Relaxed structures: Ru2B3

Biaxial strain was applied to Ru2B3 in the (11-20) plane. Positive strain is tensile. The atoms and the rest of the lattice relaxed, so that the only stress is the imposed one.

Ru2B3 (P63/mmc), relaxed in OFR2 (VASP):
{"group": "P6_3/mmc", "cell": {"a": 2.906, "c": 12.773}, "sites": [["B", "2c", "1/3", "2/3", 0.25], ["B", "4f", "1/3", "2/3", 0.031], ["Ru", "4f", "1/3", "2/3", 0.64]]}

Ru2B3 (P63/mmc), -1% biaxial strain in the (11-20) plane, relaxed in r2SCAN (VASP):
{"group": "Cmcm", "cell": {"a": 2.932, "b": 4.989, "c": 12.648}, "sites": [["B", "4c", 0, 0.3322, 0.75], ["B", "8f", 0, 0.3322, 0.5309], ["Ru", "8f", 0, 0.3331, 0.1401]]}

Ru2B3 (P63/mmc), -1% biaxial strain in the (11-20) plane, relaxed in PBEsol (VASP):
{"group": "Cmcm", "cell": {"a": 2.915, "b": 4.958, "c": 12.621}, "sites": [["B", "4c", 0, 0.3321, 0.75], ["B", "8f", 0, 0.3321, 0.531], ["Ru", "8f", 0, 0.333, 0.1402]]}

Ru2B3 (P63/mmc), -1% biaxial strain in the (11-20) plane, relaxed in OFR2 (VASP):
{"group": "Cmcm", "cell": {"a": 2.93, "b": 4.984, "c": 12.645}, "sites": [["B", "4c", 0, 0.3322, 0.75], ["B", "8f", 0, 0.3322, 0.5312], ["Ru", "8f", 0, 0.333, 0.1402]]}

Ru2B3 (P63/mmc), +1% biaxial strain in the (11-20) plane, relaxed in r2SCAN (VASP):
{"group": "Cmcm", "cell": {"a": 2.89, "b": 5.09, "c": 12.904}, "sites": [["B", "4c", 0, 0.3343, 0.25], ["B", "8f", 0, 0.3344, 0.0305], ["Ru", "8f", 0, 0.3334, 0.6398]]}

Ru2B3 (P63/mmc), +1% biaxial strain in the (11-20) plane, relaxed in PBEsol (VASP):
{"group": "Cmcm", "cell": {"a": 2.871, "b": 5.058, "c": 12.876}, "sites": [["B", "4c", 0, 0.3344, 0.25], ["B", "8f", 0, 0.3345, 0.0307], ["Ru", "8f", 0, 0.3335, 0.64]]}

Ru2B3 (P63/mmc), +1% biaxial strain in the (11-20) plane, relaxed in OFR2 (VASP):
{"group": "Cmcm", "cell": {"a": 2.886, "b": 5.085, "c": 12.9}, "sites": [["B", "4c", 0, 0.3343, 0.25], ["B", "8f", 0, 0.3344, 0.0308], ["Ru", "8f", 0, 0.3335, 0.6399]]}

Ru2B3 (P63/mmc), +2% biaxial strain in the (11-20) plane, relaxed in r2SCAN (VASP):
{"group": "Cmcm", "cell": {"a": 2.872, "b": 5.14, "c": 13.031}, "sites": [["B", "4c", 0, 0.3352, 0.25], ["B", "8f", 0, 0.3353, 0.0303], ["Ru", "8f", 0, 0.3333, 0.6397]]}

Ru2B3 (P63/mmc), +2% biaxial strain in the (11-20) plane, relaxed in PBEsol (VASP):
{"group": "Cmcm", "cell": {"a": 2.852, "b": 5.108, "c": 13.003}, "sites": [["B", "4c", 0, 0.3353, 0.25], ["B", "8f", 0, 0.3355, 0.0305], ["Ru", "8f", 0, 0.3335, 0.6398]]}

Ru2B3 (P63/mmc), +2% biaxial strain in the (11-20) plane, relaxed in OFR2 (VASP):
{"group": "Cmcm", "cell": {"a": 2.868, "b": 5.135, "c": 13.028}, "sites": [["B", "4c", 0, 0.3352, 0.25], ["B", "8f", 0, 0.3354, 0.0307], ["Ru", "8f", 0, 0.3334, 0.6398]]}

Ru2B3 (P63/mmc), +2% biaxial strain in the (11-20) plane, other dimensions held, relaxed in r2SCAN (VASP):
{"group": "Cmcm", "cell": {"a": 2.91, "b": 5.14, "c": 13.031}, "sites": [["B", "4c", 0, 0.3344, 0.25], ["B", "8f", 0, 0.3345, 0.0304], ["Ru", "8f", 0, 0.3333, 0.6396]]}

Ru2B3 (P63/mmc), +2% biaxial strain in the (11-20) plane, other dimensions held, relaxed in PBEsol (VASP):
{"group": "Cmcm", "cell": {"a": 2.891, "b": 5.108, "c": 13.003}, "sites": [["B", "4c", 0, 0.3345, 0.25], ["B", "8f", 0, 0.3346, 0.0307], ["Ru", "8f", 0, 0.3334, 0.6398]]}

Ru2B3 (P63/mmc), +2% biaxial strain in the (11-20) plane, other dimensions held, relaxed in OFR2 (VASP):
{"group": "Cmcm", "cell": {"a": 2.906, "b": 5.135, "c": 13.028}, "sites": [["B", "4c", 0, 0.3344, 0.25], ["B", "8f", 0, 0.3345, 0.0308], ["Ru", "8f", 0, 0.3334, 0.6397]]}
